Computed properties of H2GaBr5 (P1)

The starting structure is a calculated one from the Alexandria database (agm005979818).

The geometry is from r2SCAN+D3(BJ) (our DFT code, 500 eV cutoff). Values from the hybrid HSE06+D3(BJ) (our DFT code) and rVV10 (our DFT code) follow a separate relaxation.

Computing times, on virtual CPUs of a shared AMD EPYC server
Method | k-points | One run
r2SCAN+D3(BJ) (our DFT code) | 5×4×4 | 52 s on 1 CPU
r2SCAN+D3(BJ) (VASP) | 5×4×4 | not given
rVV10 (our DFT code) | 5×4×4 | 35 s on 1 CPU
r2SCAN+rVV10 (VASP) | 5×4×4 | not given
MGGAC (VASP) | 5×4×4 | not given
DD-r2SCANH (our DFT code) | 3×2×2 | 53 s on 1 CPU
HSE06+D3(BJ) (our DFT code) | 3×3×3 | 62 s on 1 CPU
One run is the wall time to compute the 8-atom cell from scratch, at fixed geometry with those k-points, plus any analysis of its bands, orbitals and charges, which differs between methods. One run of DD-r2SCANH (our DFT code) leaves out the run for its permittivity. Semilocal runs correct the energies, forces and stresses of HSE06+D3(BJ) (our DFT code) for a coarse k-mesh, and a single run's time leaves them out.

The formation energy's elemental references include the Br2 molecule. HSE06+D3(BJ) (our DFT code): In tests on layered crystals, this functional made a layer's own lattice about 1% too small, and put the layers about 3% too close. The HSE06+D3(BJ) k-mesh is coarse, which can put its gap about 0.05 eV off.

The crystal is triclinic (P1). Its primitive cell in POSCAR format:
H2GaBr5
1.0
5.4203 0.1145 0.0601
2.812 6.3907 -0.1478
2.5212 0.3797 6.4061
H Ga Br
2 1 5
Direct
0.0483 0.3869 0.6072
0.3783 0.069 0.2166
0.0155 0.9916 0.9934
0.0599 0.2582 0.1312
0.2188 0.5101 0.5011
0.4238 0.6921 0.9254
0.6335 0.9111 0.2935
0.8281 0.1255 0.7272

At 0 K, r2SCAN+D3(BJ) finds no imaginary vibration at the zone centre.

Property | Method and value
Band gap (eV) | r2SCAN+D3(BJ) gives 3.94, HSE06+D3(BJ) gives 4.70, rVV10 gives 2.78
Formation energy (eV/atom) | r2SCAN+D3(BJ) gives −0.761, HSE06+D3(BJ) gives −0.763, rVV10 gives −0.713
Volume per atom (Å³) | r2SCAN+D3(BJ) gives 27.40, HSE06+D3(BJ) gives 26.95, rVV10 gives 26.62
Bulk modulus (GPa) | HSE06+D3(BJ) gives 7, rVV10 gives 9

In r2SCAN+D3(BJ) the gap is direct; the valence edge is mainly Br p; the conduction edge is mainly Ga s and Br p. The hybrid DD-r2SCANH in our DFT code disagrees on the band gap, giving 6.31 eV.